Relaxed structures: Na2TaNbO6

Films of Na2TaNbO6 with (11-20) faces were cut to different thicknesses. Each has the bulk's composition, and bare surfaces. The in-plane lattice was held at the bulk's, and all atoms relaxed.

The (11-20) surface of Na2TaNbO6 (R-3), 5.5 Å film, relaxed in PBE (Quantum ESPRESSO):
20
Lattice="7.8723 0.0016 0 -0.0501 5.5836 0 0 0 18.2166" pbc="T T F"
O 0.244 4.317 6.722
O 4.194 1.216 6.767
Na 2.112 0.163 7.027
Na 5.981 5.414 7.025
O 2.006 2.452 7.847
O 5.924 3.154 7.841
Nb 0.181 3.078 8.024
Ta 4.114 2.505 8.058
O 7.545 1.11 8.47
O 3.585 4.456 8.52
O 4.239 1.684 9.747
O 0.277 3.92 9.696
Ta 7.669 0.289 10.158
Nb 3.68 5.298 10.192
O 1.905 0.34 10.37
O 5.809 5.224 10.375
Na 1.799 2.629 11.19
Na 5.753 2.964 11.191
O 7.589 1.578 11.45
O 3.617 4.059 11.494

The (11-20) surface of Na2TaNbO6 (R-3), 8.3 Å film, relaxed in PBE (Quantum ESPRESSO):
30
Lattice="7.8723 0.0016 0 -0.0501 5.5836 0 0 0 20.9898" pbc="T T F"
O 4.092 1.251 6.685
O 0.199 4.298 6.664
Na 2.051 0.087 7.44
Na 5.901 5.515 7.408
O 5.924 3.039 7.701
O 1.997 2.59 7.802
Ta 3.995 2.615 7.883
Nb 0.044 2.981 7.865
O 7.72 1.021 8.77
O 3.81 4.559 8.773
O 4.153 1.739 9.524
O 0.117 3.849 9.518
O 1.972 0.24 10.444
Ta 0 0 10.495
Nb 3.936 0.001 10.495
Na 1.929 2.667 10.457
Na 5.893 2.919 10.532
O 5.85 5.346 10.546
O 7.705 1.736 11.471
O 3.669 3.846 11.466
O 4.012 1.026 12.217
O 0.103 4.564 12.22
Nb 7.778 2.604 13.125
Ta 3.827 2.97 13.107
O 5.825 2.995 13.188
O 1.898 2.546 13.289
Na 5.772 5.499 13.549
Na 1.921 0.07 13.582
O 7.623 1.288 14.326
O 3.73 4.335 14.305

The (11-20) surface of Na2TaNbO6 (R-3), 11.1 Å film, relaxed in PBE (Quantum ESPRESSO):
40
Lattice="7.8723 0.0016 0 -0.0501 5.5836 0 0 0 23.763" pbc="T T F"
O 0.182 4.389 6.634
O 4.13 1.113 6.684
Na 5.976 5.482 7.24
Na 2.087 0.073 7.26
O 2.024 2.587 7.671
O 5.934 3.025 7.654
Nb 0.1 3.067 7.845
Ta 4.043 2.494 7.868
O 7.729 1.095 8.716
O 3.773 4.451 8.774
O 4.158 1.643 9.505
O 0.185 3.934 9.468
Ta 7.835 0.207 10.41
Nb 3.849 5.358 10.435
O 1.985 0.22 10.509
O 5.874 5.341 10.536
Na 1.963 2.691 10.64
Na 5.896 2.878 10.661
O 7.733 1.711 11.559
O 3.756 3.881 11.605
O 4.05 1.083 12.204
O 0.105 4.495 12.158
Na 1.948 0.102 13.123
Na 5.838 5.499 13.102
O 5.86 3.037 13.227
O 1.926 2.573 13.254
Nb 0.012 3.018 13.328
Ta 3.948 2.587 13.353
O 7.625 1.151 14.258
O 3.676 4.442 14.295
O 4.055 1.699 15.047
O 0.088 3.925 14.989
Ta 7.741 0.301 15.895
Nb 3.761 5.309 15.918
O 1.887 0.206 16.092
O 5.799 5.353 16.109
Na 1.824 2.719 16.503
Na 5.757 2.896 16.523
O 7.653 1.681 17.079
O 3.679 3.988 17.129
